Computed properties of Cs2Ag3I2Br3 (C2/m)

Cs2Ag3I2Br3 was modelled from Cs2Tl3I5 (C2/m) by replacing 60% of the I by Br in an ordered pattern, then replacing Tl by Ag.

How was it computed?
The geometry is from HSE06 (VASP, 450 eV cutoff) under symmetry constraints. Values from r2SCAN (VASP) and the machine-learned potential SevenNet-0 follow a separate relaxation.

Computing times, on virtual CPUs of a shared Intel Xeon server
Method | k-points | One run
HSE06 (VASP) | 3×3×3 | 5.5 min on 16 CPUs
r2SCAN (VASP) | 5×5×5 | 4.7 min on 4 CPUs
MVS (VASP) | 5×5×5 | 6.6 min on 2 CPUs
DD-RSH-CAM (VASP) | 3×3×3 | 4.4 min on 16 CPUs
SevenNet-0 | n/a | under 1 s on 1 CPU
One run is the wall time to compute the 10-atom cell from scratch, at fixed geometry with those k-points, plus any analysis of its bands, orbitals and charges, which differs between methods. One run of DD-RSH-CAM (VASP) leaves out the run for its permittivity. Semilocal runs correct the energies, forces and stresses of HSE06 (VASP) for a coarse k-mesh, and a single run's time leaves them out.

An atom moved by 1.1 Å as the cell relaxed, so its bonds may not be those that it was built with. The cell's proportions changed by 33% as it relaxed. A machine-learned potential finds that this structure, once disturbed, distorts and gains at least 16 meV per atom. Spin-orbit coupling is left out of the properties listed below, though the crystal holds I. The formation energy's elemental references include the Br2 molecule and the I2 molecule. The HSE06 k-mesh is coarse, which can put its gap about 0.05 eV off.

Where are the atoms?
Monoclinic, C2/m (No. 12), with a = 16.296 Å, b = 4.896 Å, c = 10.742 Å, β = 117.7°
Br 2d (0, 1/2, 1/2), 4i (0.3899, 0, 0.0570)
I 4i (0.1415, 0, 0.2887)
Cs 4i (0.1683, 0, 0.7416)
Ag 2a (0, 0, 0), 4i (0.5556, 0, 0.2932)

What does the calculation predict?
Method | Band gap (eV) | Formation energy (eV/atom) | Volume per atom (Å³) | Bulk modulus (GPa)
HSE06 | 3.49 | −1.074 | 37.95 | n/a
r2SCAN | 2.72 | −1.125 | 36.04 | n/a
SevenNet-0 | n/a | −1.002 | 39.17 | 8

In HSE06 the gap is indirect; the conduction edge is mainly Ag s and I s. Local-orbital LDA in the program SIESTA disagrees on the volume per atom, giving 30.98 Å³. The hybrid DD-RSH-CAM in the program VASP disagrees on the band gap, giving 4.79 eV.

What is known of its stability?
At 0 K, SevenNet-0 finds it unstable, with imaginary vibration at the zone centre (down to 33i cm⁻¹).